Relaxed structures: CO2

Hydrostatic pressure was applied to CO2. The atoms and the lattice relaxed at each pressure.

CO2 (Cmce), relaxed in LDA (our DFT code):
{"group": "Cmce", "cell": {"a": 5.144, "b": 4.648, "c": 6.202}, "sites": [["C", "4a", 0, 0, 0], ["O", "8f", 0, 0.2031, 0.8912]]}

CO2 (Cmce), at 2 GPa, relaxed in rVV10 (VASP) (doubtful: two programs disagree under rVV10):
{"group": "Cmce", "cell": {"a": 5.082, "b": 4.591, "c": 6.277}, "sites": [["C", "4a", 0, 0, 0], ["O", "8f", 0, 0.2062, 0.889]]}

CO2 (Cmce), at 2 GPa, relaxed in LDA (our DFT code):
{"group": "Cmce", "cell": {"a": 4.926, "b": 4.488, "c": 6.078}, "sites": [["C", "4a", 0, 0, 0], ["O", "8f", 0, 0.2092, 0.8882]]}

CO2 (Cmce), at 2 GPa, relaxed in rev-vdW-DF2 (CP2K):
{"group": "Cmce", "cell": {"a": 5.122, "b": 4.623, "c": 6.415}, "sites": [["C", "4a", 0, 0, 0], ["O", "8f", 0, 0.2041, 0.8894]]}

CO2 (Cmce), at 4 GPa, relaxed in rVV10 (VASP):
{"group": "Cmce", "cell": {"a": 4.941, "b": 4.484, "c": 6.177}, "sites": [["C", "4a", 0, 0, 0], ["O", "8f", 0, 0.2107, 0.8871]]}

CO2 (Cmce), at 4 GPa, relaxed in LDA (our DFT code):
{"group": "Cmce", "cell": {"a": 4.799, "b": 4.388, "c": 6.0}, "sites": [["C", "4a", 0, 0, 0], ["O", "8f", 0, 0.2134, 0.8863]]}

CO2 (Cmce), at 4 GPa, relaxed in rev-vdW-DF2 (CP2K):
{"group": "Cmce", "cell": {"a": 4.925, "b": 4.485, "c": 6.337}, "sites": [["C", "4a", 0, 0, 0], ["O", "8f", 0, 0.2061, 0.8844]]}

CO2 (Cmce), at 8 GPa, relaxed in HSE06+D3 (VASP):
{"group": "Cmce", "cell": {"a": 4.827, "b": 4.391, "c": 6.03}, "sites": [["C", "4a", 0, 0, 0], ["O", "8f", 0, 0.2123, 0.8862]]}

CO2 (Cmce), at 8 GPa, relaxed in rVV10 (VASP):
{"group": "Cmce", "cell": {"a": 4.76, "b": 4.353, "c": 6.045}, "sites": [["C", "4a", 0, 0, 0], ["O", "8f", 0, 0.2162, 0.8843]]}

CO2 (Cmce), at 8 GPa, relaxed in r2SCAN+D3(BJ) (our DFT code):
{"group": "Cmce", "cell": {"a": 4.74, "b": 4.338, "c": 6.034}, "sites": [["C", "4a", 0, 0, 0], ["O", "8f", 0, 0.2132, 0.8851]]}

CO2 (Cmce), at 8 GPa, relaxed in LDA (our DFT code):
{"group": "Cmce", "cell": {"a": 4.632, "b": 4.264, "c": 5.89}, "sites": [["C", "4a", 0, 0, 0], ["O", "8f", 0, 0.2187, 0.8838]]}

CO2 (Cmce), at 8 GPa, relaxed in rev-vdW-DF2 (CP2K):
{"group": "Cmce", "cell": {"a": 4.743, "b": 4.323, "c": 6.178}, "sites": [["C", "4a", 0, 0, 0], ["O", "8f", 0, 0.2154, 0.8834]]}
